Relaxed structures: RhAsI

Sheets with different numbers of (0001) layers were taken from layered RhAsI, stacked as in the bulk. Indices refer to the conventional cell of the ordered crystal (P3m1). Each sheet stands free in vacuum, and its atoms and in-plane lattice relaxed.

RhAsI (P3m1), relaxed in PBE+D3(BJ) (VASP):
{"group": "P3m1", "cell": {"a": 3.777, "c": 5.324}, "sites": [["As", "1b", "1/3", "2/3", 0.7571], ["I", "1c", "2/3", "1/3", 0.2819], ["Rh", "1a", 0, 0, 0.961]]}

A sheet of RhAsI (P3m1), 1 layer, relaxed in PBE+D3(BJ) (VASP):
3
Lattice="3.7808 0 0 -1.8904 3.2743 0 0 0 15.7946" pbc="T T F"
I 0 2.183 6.465
Rh 0 0 8.248
As 1.89 1.091 9.289

A sheet of RhAsI (P3m1), 2 layers, relaxed in PBE+D3(BJ) (VASP):
6
Lattice="3.7753 0 0 -1.8876 3.2695 0 0 0 21.1212" pbc="T T F"
I 0 2.18 6.455
Rh 0 0 8.205
As 1.888 1.09 9.27
I 0 2.18 11.821
Rh 0 0 13.584
As 1.888 1.09 14.648

A sheet of RhAsI (P3m1), 3 layers, relaxed in PBE+D3(BJ) (VASP):
9
Lattice="3.7752 0 0 -1.8876 3.2694 0 0 0 26.4477" pbc="T T F"
I 0 2.18 6.451
Rh 0 0 8.198
As 1.888 1.09 9.265
I 0 2.18 11.817
Rh 0 0 13.533
As 1.888 1.09 14.615
I 0 2.18 17.158
Rh 0 0 18.92
As 1.888 1.09 19.988
